Cs2ThBr6 (Fm-3m)

This crystal was modelled from Cs2ThI6 (Fm-3m) by replacing I by Br.

Structure relaxed by HSE06 in the program VASP. Also run on that structure: r2SCAN+SOC (VASP). Relaxed separately: r2SCAN (VASP) and the machine-learned potential MACE-MPA-0.

Computing times, on virtual CPUs of a shared Intel Xeon server
Method | k-points | One run
HSE06 (VASP) | 2×2×2 | 7.2 min on 2 CPUs
r2SCAN (VASP) | 4×4×4 | 2.8 min on 2 CPUs
r2SCAN+SOC (VASP) | 4×4×4 | 13 min on 4 CPUs
DD-RSH-CAM (VASP) | 2×2×2 | 4.2 min on 2 CPUs
MACE-MPA-0 | n/a | under 1 s on 1 CPU
One run is the wall time to compute the 9-atom cell from scratch, at fixed geometry with those k-points, plus any analysis of its bands, orbitals and charges, which differs between methods. One run of DD-RSH-CAM (VASP) leaves out the run for its permittivity. Semilocal runs correct the energies, forces and stresses of HSE06 (VASP) for a coarse k-mesh, and a single run's time leaves them out.

The formation energy's elemental references include the Br2 molecule. The HSE06 k-mesh is coarse, which can put its gap about 0.05 eV off.

Cubic, Fm-3m (No. 225), with a = 11.493 Å
Br 24e (0, 0, 0.2465)
Cs 8c (1/4, 1/4, 1/4)
Th 4a (0, 0, 0)

Th has 6 Br at 2.83 Å.

Property | Method and value
Band gap (eV) | HSE06 gives 5.48, r2SCAN gives 4.48, r2SCAN+SOC gives 4.27
Formation energy (eV/atom) | HSE06 gives −2.075, r2SCAN gives −2.227, MACE-MPA-0 gives −2.025
Volume per atom (Å³) | HSE06 gives 42.17, r2SCAN gives 40.25, MACE-MPA-0 gives 43.38
Bulk modulus (GPa) | MACE-MPA-0 gives 8
Harmonic-mean electron mass (m_e) | HSE06 gives 1.291
Shear modulus (GPa) | MACE-MPA-0 gives 4
Debye temperature from elasticity (K) | MACE-MPA-0 gives 96
Highest TO phonon at Γ (cm⁻¹) | MACE-MPA-0 gives 185

In HSE06 the gap is direct; the valence edge is mainly Br p; the conduction edge is mainly Th d. The hybrid DD-RSH-CAM in the program VASP disagrees on the band gap, giving 7.03 eV.

At 0 K, PBEsol in the program VASP finds a vibration that is very soft or unstable.